Relaxed structures: Ga4AlAs3Sb2

Biaxial strain was applied to Ga4AlAs3Sb2 in the (100) plane. Positive strain is tensile. Indices refer to the conventional cell of the ordered crystal (Imm2). On the tetragonal axes of the simpler crystal in which Al and Ga aren't told apart, (100) is of the type {100}. The atoms and the rest of the lattice relaxed, so that the only stress is the imposed one.

Ga4AlAs3Sb2 (Imm2), relaxed in HSE06 (VASP):
{"group": "Imm2", "cell": {"a": 4.152, "b": 4.153, "c": 29.215}, "sites": [["Al", "2a", 0, 0, 0.6029], ["As", "2b", 0, 0.5, 0.1496], ["As", "2b", 0, 0.5, 0.5561], ["As", "2b", 0, 0.5, 0.7442], ["Ga", "2a", 0, 0, 0.0087], ["Ga", "2a", 0, 0, 0.1969], ["Ga", "2a", 0, 0, 0.4001], ["Ga", "2a", 0, 0, 0.7914], ["Sb", "2b", 0, 0.5, 0.3458], ["Sb", "2b", 0, 0.5, 0.9543]]}

Ga4AlAs3Sb2 (Imm2), relaxed in PBEsol (VASP):
{"group": "Imm2", "cell": {"a": 4.145, "b": 4.147, "c": 29.071}, "sites": [["Al", "2a", 0, 0, 0.6029], ["As", "2b", 0, 0.5, 0.1498], ["As", "2b", 0, 0.5, 0.556], ["As", "2b", 0, 0.5, 0.7442], ["Ga", "2a", 0, 0, 0.0086], ["Ga", "2a", 0, 0, 0.1971], ["Ga", "2a", 0, 0, 0.4], ["Ga", "2a", 0, 0, 0.7914], ["Sb", "2b", 0, 0.5, 0.3458], ["Sb", "2b", 0, 0.5, 0.9542]]}

Ga4AlAs3Sb2 (Imm2), relaxed in r2SCAN (VASP):
{"group": "Imm2", "cell": {"a": 4.149, "b": 4.151, "c": 29.161}, "sites": [["Al", "2b", 0, 0.5, 0.603], ["As", "2a", 0, 0, 0.1496], ["As", "2a", 0, 0, 0.5562], ["As", "2a", 0, 0, 0.7441], ["Ga", "2b", 0, 0.5, 0.0087], ["Ga", "2b", 0, 0.5, 0.1969], ["Ga", "2b", 0, 0.5, 0.4], ["Ga", "2b", 0, 0.5, 0.7913], ["Sb", "2a", 0, 0, 0.3458], ["Sb", "2a", 0, 0, 0.9543]]}

Ga4AlAs3Sb2 (Imm2), -0.75% biaxial strain in the (100) plane, relaxed in HSE06 (VASP):
{"group": "Imm2", "cell": {"a": 4.121, "b": 4.169, "c": 28.995}, "sites": [["Al", "2b", 0, 0.5, 0.3969], ["As", "2a", 0, 0, 0.3506], ["As", "2a", 0, 0, 0.756], ["As", "2a", 0, 0, 0.9439], ["Ga", "2b", 0, 0.5, 0.2085], ["Ga", "2b", 0, 0.5, 0.5997], ["Ga", "2b", 0, 0.5, 0.803], ["Ga", "2b", 0, 0.5, 0.9911], ["Sb", "2a", 0, 0, 0.1544], ["Sb", "2a", 0, 0, 0.5459]]}

Ga4AlAs3Sb2 (Imm2), -0.75% biaxial strain in the (100) plane, relaxed in PBEsol (VASP):
{"group": "Imm2", "cell": {"a": 4.116, "b": 4.164, "c": 28.853}, "sites": [["Al", "2a", 0, 0, 0.3969], ["As", "2b", 0, 0.5, 0.3504], ["As", "2b", 0, 0.5, 0.756], ["As", "2b", 0, 0.5, 0.9441], ["Ga", "2a", 0, 0, 0.2085], ["Ga", "2a", 0, 0, 0.5998], ["Ga", "2a", 0, 0, 0.8028], ["Ga", "2a", 0, 0, 0.9911], ["Sb", "2b", 0, 0.5, 0.1544], ["Sb", "2b", 0, 0.5, 0.5459]]}

Ga4AlAs3Sb2 (Imm2), -0.75% biaxial strain in the (100) plane, relaxed in r2SCAN (VASP):
{"group": "Imm2", "cell": {"a": 4.12, "b": 4.167, "c": 28.943}, "sites": [["Al", "2a", 0, 0, 0.3969], ["As", "2b", 0, 0.5, 0.3506], ["As", "2b", 0, 0.5, 0.7561], ["As", "2b", 0, 0.5, 0.9438], ["Ga", "2a", 0, 0, 0.2086], ["Ga", "2a", 0, 0, 0.5998], ["Ga", "2a", 0, 0, 0.803], ["Ga", "2a", 0, 0, 0.991], ["Sb", "2b", 0, 0.5, 0.1544], ["Sb", "2b", 0, 0.5, 0.5458]]}

Ga4AlAs3Sb2 (Imm2), +0.75% biaxial strain in the (100) plane, relaxed in HSE06 (VASP):
{"group": "Imm2", "cell": {"a": 4.135, "b": 4.184, "c": 29.433}, "sites": [["Al", "2b", 0, 0.5, 0.6027], ["As", "2a", 0, 0, 0.1498], ["As", "2a", 0, 0, 0.5562], ["As", "2a", 0, 0, 0.7444], ["Ga", "2b", 0, 0.5, 0.0084], ["Ga", "2b", 0, 0.5, 0.1968], ["Ga", "2b", 0, 0.5, 0.3999], ["Ga", "2b", 0, 0.5, 0.7913], ["Sb", "2a", 0, 0, 0.346], ["Sb", "2a", 0, 0, 0.9544]]}

Ga4AlAs3Sb2 (Imm2), +0.75% biaxial strain in the (100) plane, relaxed in PBEsol (VASP):
{"group": "Imm2", "cell": {"a": 4.128, "b": 4.178, "c": 29.289}, "sites": [["Al", "2b", 0, 0.5, 0.6028], ["As", "2a", 0, 0, 0.15], ["As", "2a", 0, 0, 0.5561], ["As", "2a", 0, 0, 0.7444], ["Ga", "2b", 0, 0.5, 0.0084], ["Ga", "2b", 0, 0.5, 0.197], ["Ga", "2b", 0, 0.5, 0.3998], ["Ga", "2b", 0, 0.5, 0.7913], ["Sb", "2a", 0, 0, 0.346], ["Sb", "2a", 0, 0, 0.9543]]}

Ga4AlAs3Sb2 (Imm2), +0.75% biaxial strain in the (100) plane, relaxed in r2SCAN (VASP):
{"group": "Imm2", "cell": {"a": 4.133, "b": 4.182, "c": 29.38}, "sites": [["Al", "2a", 0, 0, 0.6028], ["As", "2b", 0, 0.5, 0.1498], ["As", "2b", 0, 0.5, 0.5563], ["As", "2b", 0, 0.5, 0.7443], ["Ga", "2a", 0, 0, 0.0085], ["Ga", "2a", 0, 0, 0.1968], ["Ga", "2a", 0, 0, 0.3999], ["Ga", "2a", 0, 0, 0.7913], ["Sb", "2b", 0, 0.5, 0.346], ["Sb", "2b", 0, 0.5, 0.9544]]}

Ga4AlAs3Sb2 (Imm2), +1.5% biaxial strain in the (100) plane, relaxed in HSE06 (VASP):
{"group": "Imm2", "cell": {"a": 4.117, "b": 4.215, "c": 29.652}, "sites": [["Al", "2b", 0, 0.5, 0.6026], ["As", "2a", 0, 0, 0.1499], ["As", "2a", 0, 0, 0.5563], ["As", "2a", 0, 0, 0.7446], ["Ga", "2b", 0, 0.5, 0.0082], ["Ga", "2b", 0, 0.5, 0.1968], ["Ga", "2b", 0, 0.5, 0.3997], ["Ga", "2b", 0, 0.5, 0.7913], ["Sb", "2a", 0, 0, 0.3462], ["Sb", "2a", 0, 0, 0.9545]]}

Ga4AlAs3Sb2 (Imm2), +1.5% biaxial strain in the (100) plane, relaxed in PBEsol (VASP):
{"group": "Imm2", "cell": {"a": 4.112, "b": 4.209, "c": 29.507}, "sites": [["Al", "2a", 0, 0, 0.6026], ["As", "2b", 0, 0.5, 0.1502], ["As", "2b", 0, 0.5, 0.5562], ["As", "2b", 0, 0.5, 0.7446], ["Ga", "2a", 0, 0, 0.0081], ["Ga", "2a", 0, 0, 0.1968], ["Ga", "2a", 0, 0, 0.3996], ["Ga", "2a", 0, 0, 0.7912], ["Sb", "2b", 0, 0.5, 0.3462], ["Sb", "2b", 0, 0.5, 0.9545]]}

Ga4AlAs3Sb2 (Imm2), +1.5% biaxial strain in the (100) plane, relaxed in r2SCAN (VASP):
{"group": "Imm2", "cell": {"a": 4.119, "b": 4.214, "c": 29.599}, "sites": [["Al", "2b", 0, 0.5, 0.6026], ["As", "2a", 0, 0, 0.1499], ["As", "2a", 0, 0, 0.5564], ["As", "2a", 0, 0, 0.7445], ["Ga", "2b", 0, 0.5, 0.0083], ["Ga", "2b", 0, 0.5, 0.1967], ["Ga", "2b", 0, 0.5, 0.3997], ["Ga", "2b", 0, 0.5, 0.7912], ["Sb", "2a", 0, 0, 0.3462], ["Sb", "2a", 0, 0, 0.9545]]}

Ga4AlAs3Sb2 (Imm2), +1.5% biaxial strain in the (100) plane, other dimensions held, relaxed in HSE06 (VASP):
{"group": "Imm2", "cell": {"a": 4.151, "b": 4.215, "c": 29.652}, "sites": [["Al", "2a", 0, 0, 0.6027], ["As", "2b", 0, 0.5, 0.1498], ["As", "2b", 0, 0.5, 0.5562], ["As", "2b", 0, 0.5, 0.7444], ["Ga", "2a", 0, 0, 0.0083], ["Ga", "2a", 0, 0, 0.1968], ["Ga", "2a", 0, 0, 0.3998], ["Ga", "2a", 0, 0, 0.7914], ["Sb", "2b", 0, 0.5, 0.3461], ["Sb", "2b", 0, 0.5, 0.9544]]}

Ga4AlAs3Sb2 (Imm2), +1.5% biaxial strain in the (100) plane, other dimensions held, relaxed in PBEsol (VASP):
{"group": "Imm2", "cell": {"a": 4.145, "b": 4.209, "c": 29.507}, "sites": [["Al", "2b", 0, 0.5, 0.6027], ["As", "2a", 0, 0, 0.15], ["As", "2a", 0, 0, 0.5561], ["As", "2a", 0, 0, 0.7445], ["Ga", "2b", 0, 0.5, 0.0083], ["Ga", "2b", 0, 0.5, 0.1969], ["Ga", "2b", 0, 0.5, 0.3998], ["Ga", "2b", 0, 0.5, 0.7913], ["Sb", "2a", 0, 0, 0.3461], ["Sb", "2a", 0, 0, 0.9544]]}

Ga4AlAs3Sb2 (Imm2), +1.5% biaxial strain in the (100) plane, other dimensions held, relaxed in r2SCAN (VASP):
{"group": "Imm2", "cell": {"a": 4.149, "b": 4.214, "c": 29.599}, "sites": [["Al", "2a", 0, 0, 0.6027], ["As", "2b", 0, 0.5, 0.1498], ["As", "2b", 0, 0.5, 0.5563], ["As", "2b", 0, 0.5, 0.7444], ["Ga", "2a", 0, 0, 0.0084], ["Ga", "2a", 0, 0, 0.1968], ["Ga", "2a", 0, 0, 0.3998], ["Ga", "2a", 0, 0, 0.7913], ["Sb", "2b", 0, 0.5, 0.3461], ["Sb", "2b", 0, 0.5, 0.9544]]}
